Relaxed structures from a DFT study of La on Zn's site in ZnO (P63mc)

They can include metastable forms, forms that only their symmetry keeps from distorting, and reference structures, such as a clean host or a free molecule. Many lattices were held, and may come from another functional.

A supercell with the defect (1 La, 36 O and 35 Zn atoms, charge +1), relaxed in r2SCAN:
72
Lattice="9.7223 0 0 4.8612 8.4198 0 0 0 10.4402" pbc="T T T"
Zn 3.326 1.87 0.013
Zn 6.403 1.87 0.013
Zn 8.067 4.751 0.013
Zn 11.385 4.751 0.012
Zn 6.529 7.417 0.012
Zn 12.923 7.417 0.012
O 3.215 1.862 1.984
O 6.501 1.862 1.984
O 4.858 4.675 1.96
O 8.116 4.66 1.984
O 11.322 4.66 1.984
O 6.474 7.505 1.984
O 9.72 7.483 1.961
O 12.965 7.505 1.984
O 9.719 1.868 2.267
Zn 4.857 0.927 2.598
Zn 3.243 3.743 2.603
Zn 6.472 3.743 2.603
Zn 4.857 6.539 2.603
Zn 8.104 6.549 2.598
Zn 11.334 6.549 2.598
Zn 1.663 0.905 2.75
Zn 8.052 0.905 2.751
Zn 9.718 3.792 2.75
O 4.863 0.934 4.566
O 3.253 3.751 4.572
O 6.473 3.751 4.572
O 4.864 6.539 4.572
O 8.108 6.553 4.566
O 11.342 6.553 4.565
O 1.629 0.934 4.703
O 8.097 0.934 4.704
O 9.724 3.751 4.703
Zn 3.277 1.896 5.215
Zn 6.451 1.896 5.215
Zn 4.864 4.68 5.232
Zn 8.07 4.699 5.215
Zn 11.381 4.699 5.215
Zn 6.483 7.447 5.215
Zn 12.969 7.447 5.215
Zn 9.726 7.487 5.202
Zn 9.725 1.873 5.303
O 3.268 1.894 7.182
O 6.447 1.894 7.183
O 4.858 4.675 7.212
O 8.062 4.69 7.183
O 11.376 4.69 7.183
O 6.473 7.443 7.183
O 12.966 7.443 7.183
O 9.719 7.482 7.178
O 9.719 1.869 7.349
Zn 1.693 0.888 7.718
Zn 8.022 0.889 7.718
Zn 9.718 3.827 7.719
Zn 4.857 0.924 7.814
Zn 3.243 3.743 7.836
Zn 6.471 3.743 7.836
Zn 4.857 6.539 7.836
Zn 8.106 6.55 7.814
Zn 11.331 6.551 7.814
O 1.845 0.809 9.707
O 7.881 0.808 9.707
O 9.725 3.999 9.708
O 4.864 0.918 9.786
O 3.229 3.735 9.827
O 6.498 3.735 9.828
O 4.864 6.567 9.828
O 8.121 6.559 9.785
O 11.329 6.559 9.785
La 9.725 1.872 10.417
Zn 4.865 4.68 10.428
Zn 9.726 7.486 10.425

A supercell with the defect (1 La, 96 O and 95 Zn atoms, charge +1), relaxed in r2SCAN:
192
Lattice="12.9631 0 0 6.4815 11.2264 0 0 0 15.6603" pbc="T T T"
Zn 3.359 1.864 0.003
Zn 6.482 1.886 0.01
Zn 9.605 1.863 0.003
Zn 11.291 4.784 0.004
Zn 14.636 4.784 0.003
Zn 9.71 7.477 0.011
Zn 16.217 7.477 0.01
Zn 8.168 10.193 0.003
Zn 17.759 10.193 0.003
O 3.224 1.866 1.976
O 6.481 1.873 1.987
O 9.738 1.866 1.976
O 4.853 4.672 1.975
O 8.109 4.673 1.975
O 11.354 4.665 1.977
O 14.571 4.665 1.976
O 6.481 7.493 1.975
O 9.72 7.482 1.987
O 12.963 7.477 1.974
O 16.206 7.482 1.986
O 8.097 10.306 1.977
O 11.337 10.293 1.975
O 14.588 10.293 1.974
O 17.828 10.306 1.976
O 12.963 1.87 2.233
Zn 4.863 0.933 2.617
Zn 8.098 0.933 2.617
Zn 3.239 3.74 2.623
Zn 6.481 3.747 2.609
Zn 9.722 3.741 2.623
Zn 4.866 6.545 2.608
Zn 8.096 6.545 2.609
Zn 11.342 6.552 2.618
Zn 14.583 6.551 2.617
Zn 6.481 9.355 2.623
Zn 9.725 9.353 2.618
Zn 12.962 9.354 2.599
Zn 16.2 9.353 2.618
Zn 1.671 0.905 2.728
Zn 11.291 0.905 2.728
Zn 12.963 3.801 2.728
O 4.858 0.939 4.591
O 8.106 0.939 4.591
O 3.237 3.74 4.598
O 6.482 3.744 4.583
O 9.727 3.74 4.598
O 4.863 6.548 4.583
O 8.101 6.548 4.583
O 11.342 6.544 4.591
O 14.585 6.544 4.591
O 6.482 9.36 4.598
O 9.718 9.357 4.591
O 12.964 9.356 4.577
O 16.209 9.357 4.591
O 1.634 0.928 4.675
O 11.33 0.928 4.675
O 12.964 3.757 4.675
Zn 6.482 1.875 5.215
Zn 4.865 4.68 5.216
Zn 8.099 4.68 5.216
Zn 6.482 7.481 5.216
Zn 9.72 7.483 5.215
Zn 12.964 7.487 5.213
Zn 16.207 7.483 5.215
Zn 11.345 10.29 5.213
Zn 14.582 10.29 5.213
Zn 3.259 1.88 5.263
Zn 9.705 1.88 5.263
Zn 12.964 1.871 5.264
Zn 11.327 4.689 5.263
Zn 14.6 4.689 5.263
Zn 8.104 10.272 5.264
Zn 17.824 10.272 5.264
O 3.239 1.87 7.236
O 6.481 1.874 7.192
O 9.722 1.87 7.236
O 12.962 1.871 7.246
O 4.864 4.679 7.192
O 8.098 4.679 7.192
O 11.343 4.677 7.235
O 14.582 4.677 7.236
O 6.481 7.48 7.192
O 9.718 7.482 7.192
O 12.962 7.486 7.189
O 16.206 7.482 7.192
O 8.102 10.291 7.236
O 11.344 10.289 7.189
O 14.581 10.289 7.189
O 17.823 10.291 7.236
Zn 4.87 0.928 7.824
Zn 8.091 0.929 7.824
Zn 3.252 3.748 7.833
Zn 6.48 3.743 7.826
Zn 9.709 3.749 7.833
Zn 4.861 6.547 7.826
Zn 8.099 6.547 7.826
Zn 11.342 6.56 7.824
Zn 14.581 6.56 7.824
Zn 6.481 9.34 7.833
Zn 9.732 9.349 7.824
Zn 16.192 9.35 7.824
Zn 12.962 9.355 7.821
Zn 1.617 0.936 7.865
Zn 11.344 0.936 7.865
Zn 12.962 3.739 7.864
O 4.87 0.93 9.801
O 8.094 0.93 9.801
O 6.482 3.746 9.805
O 3.255 3.75 9.808
O 9.71 3.751 9.808
O 4.865 6.548 9.805
O 8.1 6.548 9.805
O 11.344 6.56 9.801
O 14.583 6.56 9.801
O 6.482 9.34 9.808
O 9.733 9.352 9.801
O 12.964 9.356 9.798
O 16.195 9.352 9.801
O 1.612 0.941 9.86
O 11.352 0.941 9.86
O 12.963 3.733 9.859
Zn 3.264 1.881 10.408
Zn 6.482 1.877 10.425
Zn 9.701 1.881 10.408
Zn 4.87 4.683 10.443
Zn 8.094 4.684 10.443
Zn 11.324 4.693 10.408
Zn 14.603 4.693 10.407
Zn 6.482 7.475 10.443
Zn 9.719 7.483 10.426
Zn 12.964 7.491 10.428
Zn 16.209 7.483 10.425
Zn 8.106 10.268 10.408
Zn 11.349 10.289 10.429
Zn 14.579 10.289 10.429
Zn 17.822 10.267 10.408
Zn 12.964 1.872 10.501
O 3.276 1.89 12.392
O 6.481 1.882 12.403
O 9.685 1.89 12.392
O 4.866 4.68 12.426
O 8.096 4.68 12.426
O 11.307 4.699 12.392
O 14.617 4.699 12.391
O 6.481 7.478 12.426
O 9.713 7.479 12.404
O 12.962 7.485 12.409
O 16.212 7.479 12.403
O 8.103 10.249 12.392
O 17.822 10.249 12.391
O 11.343 10.29 12.409
O 14.581 10.29 12.409
O 12.962 1.871 12.567
Zn 1.705 0.886 12.936
Zn 11.257 0.886 12.936
Zn 12.962 3.84 12.937
Zn 4.88 0.93 13.03
Zn 8.081 0.93 13.03
Zn 3.249 3.747 13.041
Zn 6.481 3.741 13.045
Zn 9.712 3.747 13.042
Zn 4.859 6.549 13.045
Zn 8.102 6.549 13.045
Zn 11.336 6.568 13.03
Zn 14.588 6.567 13.03
Zn 6.481 9.344 13.042
Zn 9.736 9.341 13.031
Zn 16.189 9.34 13.03
Zn 12.962 9.355 13.039
O 1.861 0.797 14.931
O 11.102 0.796 14.93
O 12.964 4.02 14.931
O 4.916 0.918 15.009
O 8.048 0.918 15.009
O 3.222 3.731 15.037
O 6.482 3.747 15.03
O 9.743 3.731 15.038
O 4.866 6.547 15.03
O 8.098 6.547 15.03
O 11.331 6.605 15.01
O 14.596 6.605 15.009
O 9.766 9.317 15.01
O 16.161 9.317 15.009
O 6.482 9.379 15.038
O 12.963 9.355 15.017
La 12.962 1.871 15.605
Zn 4.863 4.679 15.655
Zn 8.101 4.679 15.655
Zn 6.482 7.483 15.655
Zn 12.964 7.5 15.652
Zn 11.356 10.284 15.652
Zn 14.571 10.283 15.652

A supercell with the defect (1 La, 36 O and 35 Zn atoms, charge +1), relaxed in HSE06 with r2SCAN's correction to the forces for the k-mesh:
72
Lattice="9.7644 0 0 4.8822 8.4562 0 0 0 10.4873" pbc="T T T"
Zn 3.338 1.878 0.011
Zn 6.429 1.878 0.011
Zn 8.101 4.771 0.011
Zn 11.432 4.771 0.011
Zn 6.555 7.45 0.011
Zn 12.977 7.449 0.011
O 3.233 1.871 1.993
O 6.528 1.871 1.993
O 4.881 4.697 1.971
O 8.151 4.683 1.993
O 11.374 4.683 1.993
O 6.504 7.536 1.993
O 9.763 7.515 1.973
O 13.021 7.536 1.993
O 9.763 1.878 2.251
Zn 4.88 0.931 2.615
Zn 3.258 3.76 2.616
Zn 6.502 3.759 2.616
Zn 4.88 6.569 2.616
Zn 8.14 6.578 2.614
Zn 11.384 6.578 2.614
Zn 1.67 0.912 2.754
Zn 8.089 0.911 2.755
Zn 9.762 3.809 2.754
O 4.884 0.938 4.591
O 3.266 3.765 4.595
O 6.503 3.765 4.594
O 4.884 6.568 4.594
O 8.142 6.58 4.59
O 11.391 6.58 4.591
O 1.635 0.938 4.716
O 8.133 0.938 4.716
O 9.766 3.766 4.715
Zn 3.288 1.902 5.24
Zn 6.481 1.902 5.24
Zn 8.107 4.717 5.239
Zn 11.427 4.716 5.24
Zn 6.51 7.482 5.24
Zn 9.767 7.519 5.229
Zn 13.024 7.482 5.24
Zn 9.767 1.881 5.317
Zn 4.885 4.7 5.251
O 3.28 1.899 7.217
O 6.478 1.899 7.217
O 4.88 4.696 7.243
O 8.101 4.709 7.216
O 11.422 4.709 7.217
O 6.502 7.479 7.216
O 9.762 7.515 7.215
O 13.022 7.479 7.217
O 9.761 1.877 7.375
Zn 1.697 0.894 7.759
Zn 4.878 0.929 7.85
Zn 8.058 0.894 7.76
Zn 9.76 3.841 7.759
Zn 8.141 6.578 7.85
Zn 11.381 6.578 7.85
Zn 3.258 3.76 7.869
Zn 6.5 3.759 7.869
Zn 4.879 6.567 7.869
O 1.837 0.821 9.761
O 7.928 0.82 9.76
O 4.883 0.923 9.832
O 9.766 3.998 9.761
O 8.153 6.587 9.833
O 11.377 6.586 9.833
O 3.243 3.752 9.871
O 6.525 3.751 9.871
O 4.884 6.595 9.871
La 9.765 1.879 10.46
Zn 4.885 4.7 10.477
Zn 9.766 7.518 10.474

A supercell with the defect (1 La, 36 O and 35 Zn atoms, charge +1), relaxed in PBEsol with r2SCAN's correction to the forces for the k-mesh:
72
Lattice="9.708 0 0 4.854 8.4074 0 0 0 10.449" pbc="T T T"
Zn 3.319 1.87 0.016
Zn 6.394 1.87 0.016
Zn 8.054 4.743 0.016
Zn 11.368 4.742 0.016
Zn 6.517 7.407 0.016
Zn 12.906 7.406 0.016
O 3.213 1.86 1.985
O 6.489 1.86 1.985
O 4.851 4.669 1.961
O 8.102 4.654 1.985
O 11.308 4.654 1.985
O 6.464 7.492 1.985
O 9.705 7.471 1.961
O 12.946 7.492 1.985
O 9.705 1.866 2.252
Zn 4.85 0.925 2.605
Zn 3.239 3.737 2.609
Zn 6.461 3.738 2.609
Zn 4.85 6.528 2.609
Zn 8.092 6.539 2.604
Zn 11.317 6.539 2.605
Zn 1.658 0.905 2.745
Zn 8.041 0.905 2.746
Zn 9.704 3.785 2.746
O 4.858 0.933 4.57
O 3.25 3.746 4.575
O 6.465 3.746 4.575
O 4.858 6.53 4.575
O 8.098 6.545 4.569
O 11.326 6.545 4.57
O 1.626 0.934 4.699
O 8.088 0.934 4.699
O 9.712 3.745 4.699
Zn 3.272 1.892 5.22
Zn 6.445 1.893 5.22
Zn 4.858 4.674 5.238
Zn 8.062 4.692 5.22
Zn 11.364 4.692 5.221
Zn 6.475 7.44 5.22
Zn 12.951 7.439 5.22
Zn 9.713 7.477 5.211
Zn 9.712 1.872 5.308
O 3.261 1.889 7.187
O 6.438 1.889 7.186
O 4.85 4.668 7.216
O 8.051 4.681 7.187
O 11.357 4.681 7.187
O 6.463 7.433 7.187
O 12.946 7.432 7.186
O 9.705 7.47 7.185
O 9.703 1.864 7.35
Zn 1.687 0.887 7.733
Zn 8.009 0.887 7.732
Zn 9.702 3.817 7.734
Zn 4.849 0.922 7.823
Zn 3.237 3.736 7.844
Zn 6.462 3.736 7.844
Zn 4.85 6.528 7.844
Zn 8.093 6.539 7.823
Zn 11.314 6.539 7.823
O 1.839 0.81 9.718
O 7.871 0.809 9.717
O 9.71 3.989 9.719
O 4.856 0.918 9.792
O 3.226 3.731 9.832
O 6.488 3.731 9.832
O 8.109 6.55 9.792
O 11.312 6.549 9.792
O 4.857 6.557 9.832
La 9.709 1.868 10.423
Zn 4.858 4.674 10.441
Zn 9.711 7.476 10.437
